Hg4AgCuAl2 (R-3m)

This crystal was built from Au4AgCuAl2 (R-3m) by replacing Au by Hg.

Method
PBEsol: plane-wave DFT (VASP), gave the structure
PET-OMat-S: machine-learned potential, relaxed for itself

Computing times, on virtual CPUs of a shared Intel Xeon server
Method | k-points | One run
PBEsol (VASP) | 11×11×11 | 3.3 min on 4 CPUs
r2SCAN (VASP) | 11×11×11 | 6.9 min on 12 CPUs
PET-OMat-S | n/a | under 1 s on 1 CPU
One run is the wall time to compute the 8-atom cell from scratch, at fixed geometry with those k-points, plus any analysis of its bands, orbitals and charges, which differs between methods.

A machine-learned potential finds that this structure, once disturbed, distorts and gains at least 71 meV per atom. The density of states is a broadened average over interpolated bands, and can be 20% or more from the value at the Fermi level itself.

Structure
{"space_group": "R-3m (No. 166, hexagonal axes)", "abc_angstrom": [4.569, 4.569, 24.856], "angles": [90, 90, 120], "sites": [["Al", "6c", 0, 0, 0.2472], ["Cu", "3a", 0, 0, 0], ["Ag", "3b", 0, 0, 0.5], ["Hg", "6c", 0, 0, 0.1188], ["Hg", "6c", 0, 0, 0.3691]]}

Stability
At 0 K, PET-OMat-S finds it unstable, with imaginary vibration at the zone centre (down to 34i cm⁻¹). In PBEsol it is unstable against its elements.

Properties
Method | Formation energy (eV/atom) | Volume per atom (Å³) | Density of states at E_F (states/eV per atom)
PBEsol | 0.131 | 18.72 | 0.30
PET-OMat-S | 0.198 | 20.32 | n/a

It has no band gap in PBEsol.